Relaxed structures: Fe2PtNi9

In Fe2PtNi9, every Fe atom was replaced by Mn, Co or Pd. Each began in the structure of Fe2PtNi9, and the atoms and the lattice relaxed within its symmetry.

Mn2PtNi9 (P4/mmm), spin-polarized, relaxed in PBEsol (VASP):
{"group": "P4/mmm", "cell": {"a": 3.544, "c": 10.594}, "sites": [["Mn", "2g", 0, 0, 0.163], ["Ni", "1d", 0.5, 0.5, 0.5], ["Ni", "2f", 0, 0.5, 0], ["Ni", "2h", 0.5, 0.5, 0.1634], ["Ni", "4i", 0, 0.5, 0.3266], ["Pt", "1b", 0, 0, 0.5]]}

Pd2PtNi9 (P4/mmm), held on the lattice of Fe2PtNi9, spin-polarized, relaxed in PBEsol (VASP):
{"group": "P4/mmm", "cell": {"a": 3.532, "c": 10.55}, "sites": [["Ni", "1d", 0.5, 0.5, 0.5], ["Ni", "2f", 0, 0.5, 0], ["Ni", "2h", 0.5, 0.5, 0.1659], ["Ni", "4i", 0, 0.5, 0.3326], ["Pd", "2g", 0, 0, 0.1659], ["Pt", "1b", 0, 0, 0.5]]}
